Computed properties of La2AlTe (P4/mmm)

La2AlTe was built from La2GaTe (P4/mmm) by replacing Ga by Al.

How was it computed?
r2SCAN: meta-GGA DFT (our DFT code), gave the structure
HSE06: hybrid DFT (our DFT code), relaxed for itself

Computing times, on virtual CPUs of a shared AMD EPYC server
Method | k-points | One run
r2SCAN (our DFT code) | 8×8×6 | 24 s on 1 CPU
r2SCAN+rVV10 (our DFT code) | 8×8×6 | 42 s on 2 CPUs
TM (VASP) | 8×8×6 | not given
HSE06 (our DFT code) | 7×7×5 | 36 s on 2 CPUs
HISS (our DFT code) | 7×7×5 | 42 s on 2 CPUs
One run is the wall time to compute the 4-atom cell from scratch, at fixed geometry with those k-points, plus any analysis of its bands, orbitals and charges, which differs between methods.

A machine-learned potential finds that this structure, once disturbed, distorts and gains at least 23 meV per atom. The plasma energy is the unscreened one, from the bands' slopes on the Fermi surface, which was sampled on a fine grid of its own, and not on the k-mesh. It is not the plasmon's energy, which is shifted by transitions between bands. Among metals that have been measured, Drude fits to optical data mostly come within 10% of such values for simple and noble metals. They are up to about 40% lower for transition metals and their compounds, and lower still for strongly correlated ones. The mean over directions is a root mean square. The product ρλ of resistivity and mean free path follows from the Fermi surface alone, which was sampled on a fine grid of its own, and not on the k-mesh. It assumes one mean free path λ for all electrons, and gives neither ρ nor λ by itself. The smaller it is, the less resistivity a thin film's or wire's surfaces add. As a guide to real films it is rough: among metals that have been measured, fits to resistivity against thickness match it for some, and are larger for most, at times tenfold. The mean over directions is a harmonic one. HSE06 tends to make a metal's bands too wide and its moments too large, so a GGA is often nearer to measurement.

Where are the atoms?
The crystal is tetragonal (P4/mmm). Its primitive cell in extended XYZ format, in Å:
4
Lattice="4.575 0 0 0 4.575 0 0 0 6.4562" pbc="T T T"
Al 0 0 3.228
Te 2.288 2.288 0
La 0 0 0
La 2.288 2.288 3.228

What is known of its stability?
At 0 K, PBEsol in our DFT code finds almost no stiffness against one strain.

What does the calculation predict?
Property | r2SCAN | HSE06
Formation energy (eV/atom) | −0.998 | −1.010
Volume per atom (Å³) | 33.78 | 33.25
Drude plasma energy (mean over directions), in eV | 3.06 | n/a
Resistivity times mean free path, ρλ (mean over directions), in 10⁻¹⁶ Ω m² | 22.1 | n/a

It has no band gap in r2SCAN, and the states at the Fermi level are mainly La d and Al p. It has none in HSE06 or HISS either.